Computed properties of Ta4CoIr3Ge4 (R3m)

Ta4CoIr3Ge4 was built from TaCoGe (F-43m) by rearranging the Ge and Ta atoms into a pattern of space group P-43m, then replacing 75% of the Co by Ir in an ordered pattern.

Method
We optimised the atoms and lattice with plane-wave r2SCAN in VASP, keeping the symmetry. We then ran the hybrid HSE06 (VASP) on the result. For comparison we relaxed it with PBEsol (VASP) and the machine-learned potential MACE-MPA-0.

Computing times, on virtual CPUs of a shared Intel Xeon server
Method | k-points | One run
r2SCAN (VASP) | 6×6×6 | not given
r2SCAN (GPAW) | 6×6×6 | 3 min on 8 CPUs
PBEsol (VASP) | 6×6×6 | not given
HSE06 (VASP) | 6×6×6 | not given
MACE-MPA-0 | n/a | under 1 s on 1 CPU
One run is the wall time to compute the 12-atom cell from scratch, at fixed geometry with those k-points, plus any analysis of its bands, orbitals and charges, which differs between methods. HSE06 (VASP) takes its exact exchange from every second k-point along each axis.

The properties listed below are for a state with no moment on Co. HSE06 tends to make a metal's bands too wide and its moments too large, so a GGA is often nearer to measurement. The density of states is a broadened average over interpolated bands, and can be 20% or more from the value at the Fermi level itself. A review of the runs doubts the density of states, as the average over energy may be far from the value at the Fermi level itself, and can even change the other way.

Structure
data_Ta4CoIr3Ge4
_symmetry_space_group_name_H-M 'R3m'
_symmetry_Int_Tables_number 160
_cell_length_a 8.485
_cell_length_b 8.485
_cell_length_c 10.433
_cell_angle_alpha 90
_cell_angle_beta 90
_cell_angle_gamma 120
loop_
_atom_site_label
_atom_site_fract_x
_atom_site_fract_y
_atom_site_fract_z
Ir1 0.5048 0.0096 0.2548
Co1 0 0 0.233
Ge1 0.1594 0.3187 0.3329
Ta1 0 0 0.0022
Ta2 0.3255 0.1628 0.1689
Ge2 0 0 0.4951

Properties
Property | r2SCAN | HSE06 | PBEsol | MACE-MPA-0
Formation energy (eV/atom) | −0.305 | n/a | −0.258 | −0.276
Volume per atom (Å³) | 18.07 | n/a | 17.83 | 18.21
Bulk modulus (GPa) | n/a | n/a | n/a | 158
Density of states within 0.4 eV of E_F (states/eV per atom) | 0.39 | 0.31 | 0.46 | n/a

It has no band gap in r2SCAN. It has none in HSE06 either.

Stability
At 0 K, MACE-MPA-0 finds no imaginary vibration at the zone centre. Its r2SCAN energy of mixing from TaCoGe and TaIrGe in the P-43m structure is +12 meV/atom.